Relaxed structures: TiZn3

The outermost plane of Zn on both faces of a (0001) film of TiZn3 was replaced by Ag, Cd or Pt. The film has 16 atoms in its cell. They relaxed, at the in-plane lattice that an earlier step gave it.

A (0001) film of TiZn3, about 8 Å thick, relaxed in PBEsol:
16
Lattice="5.5368 0 0 -2.7684 4.795 0 0 0 19.4007" pbc="T T F"
Zn 1.314 0.758 6.455
Zn 4.223 0.758 6.455
Zn 2.768 3.278 6.455
Ti 0 3.197 6.618
Ti 2.768 1.598 8.528
Zn 0 1.575 8.674
Zn -1.405 4.008 8.674
Zn 1.405 4.008 8.674
Zn 1.364 0.787 10.727
Zn 4.173 0.787 10.727
Zn 2.768 3.22 10.727
Ti 0 3.197 10.873
Ti 2.768 1.598 12.783
Zn 0 1.517 12.945
Zn -1.455 4.037 12.945
Zn 1.455 4.037 12.945

A (0001) film of TiZn3, about 8 Å thick, with Ag for the outermost Zn, relaxed in PBEsol:
16
Lattice="5.5368 0 0 -2.7684 4.795 0 0 0 19.4921" pbc="T T F"
Ag 1.372 0.792 6.403
Ag 4.165 0.792 6.403
Ag 2.768 3.211 6.403
Ti 0 3.197 6.516
Zn 0 1.594 8.68
Ti 2.768 1.598 8.674
Zn -1.388 3.998 8.68
Zn 1.388 3.998 8.68
Zn 1.38 0.797 10.812
Zn 4.157 0.797 10.812
Ti 0 3.197 10.819
Zn 2.768 3.201 10.812
Ti 2.768 1.598 12.976
Ag 0 1.585 13.089
Ag -1.396 4.003 13.089
Ag 1.396 4.003 13.089

A (0001) film of TiZn3, about 8 Å thick, with Cd for the outermost Zn, spin-polarized, relaxed in PBEsol:
16
Lattice="5.5368 0 0 -2.7684 4.795 0 0 0 19.4921" pbc="T T F"
Cd 1.371 0.792 6.101
Cd 4.165 0.792 6.101
Cd 2.768 3.211 6.101
Ti 0 3.197 6.738
Ti 2.768 1.598 8.593
Zn 0 1.547 8.715
Zn -1.429 4.022 8.715
Zn 1.429 4.022 8.715
Zn 1.339 0.773 10.777
Zn 4.197 0.773 10.777
Zn 2.768 3.248 10.777
Ti 0 3.197 10.899
Ti 2.768 1.598 12.754
Cd 0 1.584 13.391
Cd -1.397 4.003 13.391
Cd 1.397 4.003 13.391

A (0001) film of TiZn3, about 8 Å thick, with Pt for the outermost Zn, relaxed in PBEsol:
16
Lattice="5.5368 0 0 -2.7684 4.795 0 0 0 19.4921" pbc="T T F"
Ti 0 3.197 6.433
Pt 1.385 0.8 6.58
Pt 4.152 0.8 6.58
Pt 2.768 3.196 6.58
Ti 2.768 1.598 8.601
Zn 0 1.608 8.698
Zn -1.376 3.991 8.698
Zn 1.376 3.991 8.698
Zn 1.393 0.804 10.794
Zn 4.144 0.804 10.794
Zn 2.768 3.187 10.794
Ti 0 3.197 10.891
Pt 0 1.599 12.912
Pt -1.383 3.995 12.912
Pt 1.383 3.995 12.912
Ti 2.768 1.598 13.059
